Relaxed structures: ScHf3N4

One point defect at a time was put into ScHf3N4: N vacancy (next to 6 Hf); N vacancy (next to 4 Hf and 2 Sc); Hf vacancy. The perfect cell has 32 atoms. Its lattice was held, and the atoms relaxed.

ScHf3N4 (Pm-3m), relaxed in r2SCAN+D3(BJ):
{"group": "Pm-3m", "cell": {"a": 4.499}, "sites": [["Hf", "3c", 0, 0.5, 0.5], ["N", "1b", 0.5, 0.5, 0.5], ["N", "3d", 0, 0, 0.5], ["Sc", "1a", 0, 0, 0]]}

A neutral N vacancy (next to 6 Hf) in ScHf3N4 (Pm-3m), 32-atom cell, relaxed in r2SCAN:
{"group": "Im-3m", "cell": {"a": 9.027}, "sites": [["Hf", "12d", 0, 0.25, 0.5], ["Hf", "12e", 0, 0, 0.2508], ["N", "6b", 0, 0, 0.5], ["N", "24h", 0, 0.2516, 0.2516], ["Sc", "8c", 0.25, 0.25, 0.25]]}

A neutral N vacancy (next to 6 Hf) in ScHf3N4 (Pm-3m), 32-atom cell, relaxed in PBEsol:
{"group": "Im-3m", "cell": {"a": 8.976}, "sites": [["Hf", "12d", 0, 0.25, 0.5], ["Hf", "12e", 0, 0, 0.2542], ["N", "6b", 0, 0, 0.5], ["N", "24h", 0, 0.2504, 0.2504], ["Sc", "8c", 0.25, 0.25, 0.25]]}

A neutral N vacancy (next to 6 Hf) in ScHf3N4 (Pm-3m), 32-atom cell, relaxed in r2SCAN+D3(BJ):
{"group": "Im-3m", "cell": {"a": 8.998}, "sites": [["Hf", "12d", 0, 0.25, 0.5], ["Hf", "12e", 0, 0, 0.2506], ["N", "6b", 0, 0, 0.5], ["N", "24h", 0, 0.2515, 0.2515], ["Sc", "8c", 0.25, 0.25, 0.25]]}

A neutral N vacancy (next to 4 Hf and 2 Sc) in ScHf3N4 (Pm-3m), 32-atom cell, relaxed in r2SCAN:
{"group": "I4/mmm", "cell": {"a": 9.027, "c": 9.027}, "sites": [["Hf", "8f", 0.25, 0.25, 0.25], ["Hf", "8i", 0, 0.2509, 0], ["Hf", "8j", 0, 0.2567, 0.5], ["N", "2a", 0, 0, 0], ["N", "4c", 0, 0.5, 0], ["N", "8h", 0.2492, 0.2492, 0], ["N", "16n", 0, 0.2503, 0.2499], ["Sc", "4d", 0, 0.5, 0.25], ["Sc", "4e", 0, 0, 0.2466]]}

A neutral N vacancy (next to 4 Hf and 2 Sc) in ScHf3N4 (Pm-3m), 32-atom cell, relaxed in PBEsol:
{"group": "I4/mmm", "cell": {"a": 8.976, "c": 8.976}, "sites": [["Hf", "8f", 0.25, 0.25, 0.25], ["Hf", "8i", 0, 0.2506, 0], ["Hf", "8j", 0, 0.2579, 0.5], ["N", "2a", 0, 0, 0], ["N", "4c", 0, 0.5, 0], ["N", "8h", 0.25, 0.25, 0], ["N", "16n", 0, 0.2498, 0.2505], ["Sc", "4d", 0, 0.5, 0.25], ["Sc", "4e", 0, 0, 0.2449]]}

A neutral N vacancy (next to 4 Hf and 2 Sc) in ScHf3N4 (Pm-3m), 32-atom cell, relaxed in r2SCAN+D3(BJ):
{"group": "I4/mmm", "cell": {"a": 8.998, "c": 8.998}, "sites": [["Hf", "8f", 0.25, 0.25, 0.25], ["Hf", "8i", 0, 0.2509, 0], ["Hf", "8j", 0, 0.2563, 0.5], ["N", "2a", 0, 0, 0], ["N", "4c", 0, 0.5, 0], ["N", "8h", 0.2492, 0.2492, 0], ["N", "16n", 0, 0.2503, 0.2499], ["Sc", "4d", 0, 0.5, 0.25], ["Sc", "4e", 0, 0, 0.2468]]}

A neutral Hf vacancy in ScHf3N4 (Pm-3m), 32-atom cell, relaxed in r2SCAN:
{"group": "I4/mmm", "cell": {"a": 9.027, "c": 9.027}, "sites": [["Hf", "2b", 0, 0, 0.5], ["Hf", "4c", 0, 0.5, 0], ["Hf", "16n", 0, 0.2461, 0.2452], ["N", "4d", 0, 0.5, 0.25], ["N", "4e", 0, 0, 0.256], ["N", "8f", 0.25, 0.25, 0.25], ["N", "8i", 0, 0.2615, 0], ["N", "8j", 0, 0.248, 0.5], ["Sc", "8h", 0.2458, 0.2458, 0]]}

A neutral Hf vacancy in ScHf3N4 (Pm-3m), 32-atom cell, relaxed in PBEsol:
{"group": "I4/mmm", "cell": {"a": 8.976, "c": 8.976}, "sites": [["Hf", "2b", 0, 0, 0.5], ["Hf", "4c", 0, 0.5, 0], ["Hf", "16n", 0, 0.2463, 0.2454], ["N", "4d", 0, 0.5, 0.25], ["N", "4e", 0, 0, 0.2548], ["N", "8f", 0.25, 0.25, 0.25], ["N", "8i", 0, 0.2601, 0], ["N", "8j", 0, 0.2482, 0.5], ["Sc", "8h", 0.2461, 0.2461, 0]]}

A neutral Hf vacancy in ScHf3N4 (Pm-3m), 32-atom cell, relaxed in r2SCAN+D3(BJ):
{"group": "I4/mmm", "cell": {"a": 8.998, "c": 8.998}, "sites": [["Hf", "2b", 0, 0, 0.5], ["Hf", "4c", 0, 0.5, 0], ["Hf", "16n", 0, 0.246, 0.2452], ["N", "4d", 0, 0.5, 0.25], ["N", "4e", 0, 0, 0.2555], ["N", "8f", 0.25, 0.25, 0.25], ["N", "8i", 0, 0.261, 0], ["N", "8j", 0, 0.248, 0.5], ["Sc", "8h", 0.2458, 0.2458, 0]]}
